Pb4Ge7C5 (Pm)

Pb4Ge7C5 was built from Sn4Ge7C5 (Pm; itself made from Ge by substitution) by replacing Sn by Pb.

Structure relaxed by r2SCAN in the program VASP. Also run on that structure: the hybrid HSE06 (VASP). Relaxed separately: PBEsol (GPAW) and the machine-learned potential PET-OMat-S.

Computing times, on virtual CPUs of a shared Intel Xeon server
Method | k-points | One run
r2SCAN (VASP) | 7×11×2 | not given
r2SCAN (GPAW) | 7×11×2 | 7.8 min on 8 CPUs
PBEsol (GPAW) | 7×11×2 | 3.4 min on 8 CPUs
HSE06 (VASP) | 6×10×2 | not given
PET-OMat-S | n/a | under 1 s on 1 CPU
One run is the wall time to compute the 16-atom cell from scratch, at fixed geometry with those k-points, plus any analysis of its bands, orbitals and charges, which differs between methods. HSE06 (VASP) takes its exact exchange from every second k-point along each axis.

A machine-learned potential finds that this structure, once disturbed, distorts and gains at least 19 meV per atom. The formation energy's elemental references include diamond-cubic C. HSE06 tends to make a metal's bands too wide and its moments too large, so a GGA is often nearer to measurement. The density of states is a broadened average over interpolated bands, and can be 20% or more from the value at the Fermi level itself.

The crystal is monoclinic (Pm). Its primitive cell in fractional coordinates:
a, b, c = 5.434, 3.233, 18.946 Å; α, β, γ = 90°, 106.82°, 90°
C 0.1512 0 0.8264
C 0.5424 0.5 0.3463
C 0.0239 0 0.2728
C 0.8178 0 0.2057
C 0.5276 0 0.1982
Ge 0.0563 0.5 0.8771
Ge 0.5342 0 0.8398
Ge 0.9992 0 0.7186
Ge 0.5248 0 0.7033
Ge 0.4092 0 0.2897
Ge 0.3552 0.5 0.1387
Ge 0.9053 0.5 0.1437
Pb 0.5084 0.5 0.0081
Pb 0.519 0.5 0.4694
Pb 0.1501 0.5 0.5988
Pb 0.9755 0.5 0.3634

At 0 K, PET-OMat-S finds it unstable, with imaginary vibration at the zone centre (down to 28i cm⁻¹). In r2SCAN it is unstable against its elements.

Method | Formation energy (eV/atom) | Volume per atom (Å³) | Density of states within 0.4 eV of E_F (states/eV per atom)
r2SCAN | 0.622 | 19.91 | 0.26
HSE06 | n/a | n/a | 0.20
PBEsol | 0.610 | 19.22 | 0.28
PET-OMat-S | 0.607 | 20.33 | n/a

It has no band gap in r2SCAN. It has none in HSE06 either.